Computed properties of BaHfPb2O6 (F-43m)

This crystal was modelled from CaZrPb2O6 (F-43m; itself made from SrCaZrSnO6 by substitution) by replacing Zr by Hf, then replacing Ca by Ba.

The geometry is from HSE06 (VASP, 520 eV cutoff) under symmetry constraints. Values from r2SCAN (VASP) and the machine-learned potential MACE-MPA-0 follow a separate relaxation.

Computing times, on virtual CPUs of a shared AMD EPYC server
Method | k-points | One run
HSE06 (VASP) | 2×2×2 | not given
r2SCAN (VASP) | 5×5×5 | not given
r2SCAN+rVV10 (our DFT code) | 5×5×5 | 14 s on 1 CPU
DD-RSH-CAM (our DFT code) | 3×3×3 | 64 s on 1 CPU
HSE06+BSE (VASP) | 5×5×5 | not given
MACE-MPA-0 | n/a | under 1 s on 1 CPU
One run is the wall time to compute the 10-atom cell from scratch, at fixed geometry with those k-points, plus any analysis of its bands, orbitals and charges, which differs between methods. One run of DD-RSH-CAM (our DFT code) leaves out the run for its permittivity. Semilocal runs correct the energies, forces and stresses of HSE06 (VASP) for a coarse k-mesh, and a single run's time leaves them out. The time of a method with +BSE in its name includes its semilocal bands and screening, but not the run whose gap it borrows.

A machine-learned potential finds that this structure, once disturbed, distorts and gains at least 29 meV per atom. Spin-orbit coupling is left out of the properties listed below, though the crystal holds Pb. Optical values are for the mean permittivity over polarisations, from direct transitions, broadened by 0.1 eV or more, and lack excitons, local fields and phonons. They have a k-mesh of their own (10×10×10), which can leave them a few per cent off. For HSE06 they come from its own bands, often on a coarser mesh. The onset of absorption is not the band gap. In tests on known crystals, it was typically 23% too low in PBEsol and 8% too low in r2SCAN, but 9% too high with the hybrid HSE06. In tests on transparent crystals, the index at 589 nm was typically 11% too high in PBEsol and 6% too high in r2SCAN, and 3 or 4% off with the hybrid HSE06. The HSE06 k-mesh is coarse, which can put its gap about 0.1 eV off.

The crystal is cubic (F-43m). Its primitive cell in extended XYZ format, in Å:
10
Lattice="0 4.1848 4.1848 4.1848 0 4.1848 4.1848 4.1848 0" pbc="T T T"
O 2.132 4.185 4.185
O 6.238 4.185 4.185
O 4.185 4.185 2.132
O 4.185 4.185 6.238
O 4.185 6.238 4.185
O 4.185 2.132 4.185
Ba 6.277 6.277 6.277
Hf 4.185 4.185 4.185
Pb 2.092 2.092 2.092
Pb 0 0 0

Hf has 6 O at 2.05 Å.

At 0 K, MACE-MPA-0 finds it unstable, with imaginary vibration at the zone centre (down to 156i cm⁻¹).

Property | HSE06 | r2SCAN | MACE-MPA-0
Band gap (eV) | 4.04 | 2.87 | n/a
Formation energy (eV/atom) | −2.182 | −2.379 | −2.265
Volume per atom (Å³) | 14.66 | 14.81 | 15.26
Onset of strong absorption (10 per μm), in eV | 4.82 | 3.75 | n/a
Reflectance at 589 nm (%) | 14.1 | 17.4 | n/a
Refractive index at 589 nm | 2.20 | 2.43 | n/a

In HSE06 the gap is direct; the valence edge is mainly O p. Excitons were added by the Bethe-Salpeter equation (HSE06+BSE, in VASP), on r2SCAN bands moved rigidly to the gap of HSE06. The equation's k-mesh and limited bands can put its refractive index 5% off, or 10% near the absorption edge. HSE06's gap is often 1 to 3 eV too narrow in a wide-gap crystal, and about 1 eV in a thin film, which puts the excitons too low by as much, and an index up to 15% too high. In HSE06+BSE, the mean refractive index at 589 nm is 2.43.